Computed properties of InAlSe3 (P63/mmc)

This crystal was derived from InAlS3 (P63/mmc; itself made from InGaO3 by substitution) by replacing S by Se.

The geometry is from PBE (VASP, 450 eV cutoff) under symmetry constraints. Values from the machine-learned potential PET-OMat-S follow a separate relaxation.

Computing times, on virtual CPUs of a shared server
Method | k-points | One run
PBE (VASP) | 9×9×2 | 2.7 min on 1 CPU
r2SCAN (VASP) | 9×9×2 | 8.2 min on 2 CPUs
PET-OMat-S | n/a | under 1 s on 1 CPU
One run is the wall time to compute the 10-atom cell from scratch, at fixed geometry with those k-points, plus any analysis of its bands, orbitals and charges, which differs between methods.

A machine-learned potential finds that this structure, once disturbed, distorts and gains at least 63 meV per atom. The density of states is a broadened average over interpolated bands, and can be 20% or more from the value at the Fermi level itself. The orbitals' densities at the program's own Fermi level add up to more than the PBE density of states. Two such values in three are over 10% too low, and some by half.

data_InAlSe3
_symmetry_space_group_name_H-M 'P63/mmc'
_symmetry_Int_Tables_number 194
_cell_length_a 4.217
_cell_length_b 4.217
_cell_length_c 16.263
_cell_angle_alpha 90
_cell_angle_beta 90
_cell_angle_gamma 120
loop_
_atom_site_label
_atom_site_fract_x
_atom_site_fract_y
_atom_site_fract_z
Al1 0.3333 0.6667 0.25
Se1 0.3333 0.6667 0.0892
Se2 0 0 0.25
In1 0 0 0

Property | Method and value
Formation energy (eV/atom) | PBE gives −0.556, PET-OMat-S gives −0.554
Volume per atom (Å³) | PBE gives 25.05, PET-OMat-S gives 25.01
Bulk modulus (GPa) | PBE gives 59, PET-OMat-S gives 60
Density of states at E_F (states/eV per atom) | PBE gives 0.02
Shear modulus (GPa) | PBE gives 22, PET-OMat-S gives 20
Highest phonon at Γ (cm⁻¹) | PBE gives 339, PET-OMat-S gives 341

It has no band gap in PBE.

At 0 K, PBE finds it unstable, with imaginary vibration at the zone centre (down to 80i cm⁻¹).